Relaxed structures: ZnTlAlSeTe3

In ZnTlAlSeTe3, every Zn atom was replaced by Mg or Hg. Each began in the structure of ZnTlAlSeTe3, and the atoms and the lattice relaxed within its symmetry.

ZnTlAlSeTe3 (P1), relaxed in AM05 (VASP):
7
Lattice="5.9105 0.0054 -0.02 0.0602 5.9065 -0.0108 2.9019 2.9049 6.1672" pbc="T T T"
Zn 0.003 0.004 0
Al 3.101 2.837 0.002
Se 4.325 1.29 1.399
Te 1.775 4.552 1.525
Tl 5.914 2.849 3.001
Te 4.25 4.567 4.584
Te 7.654 7.055 4.576

ZnTlAlSeTe3 (P1), relaxed in r2SCAN+D3(BJ)-ATM (our DFT code):
7
Lattice="5.9212 -0.0027 -0.0051 0.0522 5.9163 0.0031 2.9184 2.92 6.1418" pbc="T T T"
Zn 5.92 0.007 -0.003
Al 3.108 2.836 0.018
Se 4.33 1.296 1.409
Te 1.768 4.544 1.521
Tl 5.919 2.842 3.002
Te 4.29 4.578 4.577
Te 7.662 7.085 4.582

ZnTlAlSeTe3 (P1), relaxed in LDA (SIESTA):
7
Lattice="5.845 -0.0169 0.0085 0.0372 5.8345 0.0097 2.8879 2.8794 6.0588" pbc="T T T"
Zn 5.842 -0.001 0.018
Al 3.061 2.791 0.025
Se 4.208 1.201 1.447
Te 1.786 4.537 1.538
Tl 5.842 2.782 2.971
Te 4.19 4.563 4.481
Te 7.621 6.934 4.499

MgTlAlSeTe3 (P1), relaxed in PBEsol (our DFT code):
7
Lattice="5.9828 -0.0057 -0.006 0.0495 6.0466 0.0167 2.9457 2.997 6.0995" pbc="T T T"
Mg 5.954 0.021 0.023
Al 3.14 2.897 0.011
Se 4.294 1.379 1.479
Te 1.861 4.584 1.568
Tl 5.985 2.91 3.002
Te 4.366 4.765 4.471
Te 7.724 7.162 4.482

MgTlAlSeTe3 (P1), relaxed in r2SCAN (our DFT code):
7
Lattice="6.0881 0.0051 -0.0099 0.0615 6.1433 0.0119 2.9992 3.0452 6.1584" pbc="T T T"
Mg 6.065 0.03 0.016
Al 3.201 2.948 0.008
Se 4.428 1.458 1.44
Te 1.852 4.609 1.546
Tl 6.093 2.97 3.023
Te 4.496 4.794 4.556
Te 7.809 7.335 4.562

MgTlAlSeTe3 (P1), relaxed in r2SCAN+D3(BJ)-ATM (our DFT code):
7
Lattice="6.0457 -0.003 -0.004 0.0529 6.1015 0.0171 2.9802 3.0259 6.1187" pbc="T T T"
Mg 6.02 0.023 0.025
Al 3.177 2.924 0.014
Se 4.378 1.426 1.451
Te 1.847 4.592 1.545
Tl 6.047 2.94 3.01
Te 4.452 4.773 4.518
Te 7.77 7.271 4.529

MgTlAlSeTe3 (P1), relaxed in TM (VASP):
7
Lattice="6.0086 -0.0157 0.0097 0.0398 6.067 0.0321 2.9693 3.0175 6.0808" pbc="T T T"
Mg 5.977 0.018 0.043
Al 3.159 2.897 0.028
Se 4.316 1.382 1.48
Te 1.848 4.581 1.552
Tl 6.002 2.91 3.012
Te 4.416 4.779 4.48
Te 7.75 7.213 4.504

HgTlAlSeTe3 (P1), relaxed in PBEsol (our DFT code):
7
Lattice="5.9998 0.0034 -0.0072 0.0589 6.016 0.0085 2.9574 2.9777 6.124" pbc="T T T"
Al 3.149 2.891 0.028
Se 4.288 1.371 1.503
Te 1.896 4.58 1.619
Tl 5.988 2.911 2.998
Te 4.383 4.783 4.477
Te 7.722 7.107 4.473
Hg 3.043 8.974 6.111

HgTlAlSeTe3 (P1), relaxed in r2SCAN (our DFT code):
7
Lattice="6.1137 0.0111 -0.013 0.0678 6.1307 0.0069 3.0116 3.0366 6.1839" pbc="T T T"
Al 3.213 2.95 0.033
Se 4.416 1.463 1.478
Te 1.894 4.61 1.608
Tl 6.097 2.978 3.019
Te 7.804 7.292 4.547
Te 4.524 4.841 4.555
Hg 3.12 9.138 6.15

HgTlAlSeTe3 (P1), relaxed in AM05 (VASP):
7
Lattice="6.0542 0.0174 -0.0229 0.0735 6.0773 -0.0046 2.9756 3.0018 6.1772" pbc="T T T"
Al 3.18 2.931 0.016
Se 4.367 1.431 1.473
Te 1.893 4.597 1.613
Tl 6.045 2.957 3.009
Te 4.437 4.804 4.53
Te 7.756 7.205 4.513
Hg 3.089 9.049 6.138

HgTlAlSeTe3 (P1), relaxed in r2SCAN+D3(BJ)-ATM (our DFT code):
7
Lattice="6.0734 0.0046 -0.0057 0.0609 6.088 0.0129 2.9958 3.0183 6.1426" pbc="T T T"
Al 3.191 2.925 0.038
Se 4.368 1.431 1.49
Te 1.892 4.591 1.608
Tl 6.056 2.95 3.007
Te 4.486 4.822 4.516
Te 7.77 7.228 4.514
Hg 3.091 9.082 6.121

HgTlAlSeTe3 (P1), relaxed in TM (VASP):
7
Lattice="6.0406 -0.0064 0.0095 0.0496 6.0504 0.0311 2.9895 3.0126 6.0979" pbc="T T T"
Al 3.176 2.895 0.055
Se 4.311 1.386 1.524
Te 1.898 4.579 1.614
Tl 6.017 2.925 3.006
Te 4.458 4.831 4.476
Te 7.757 7.169 4.487
Hg 3.014 2.997 6.065

HgTlAlSeTe3 (P1), relaxed in LDA (SIESTA):
7
Lattice="5.9502 -0.0126 0.0126 0.0425 5.9611 0.0184 2.9452 2.9528 6.0852" pbc="T T T"
Al 3.119 2.854 0.037
Se 4.208 1.309 1.535
Te 1.893 4.564 1.618
Tl 5.941 2.859 2.995
Te 4.338 4.758 4.441
Te 7.697 7.019 4.455
Hg 2.96 2.949 6.077
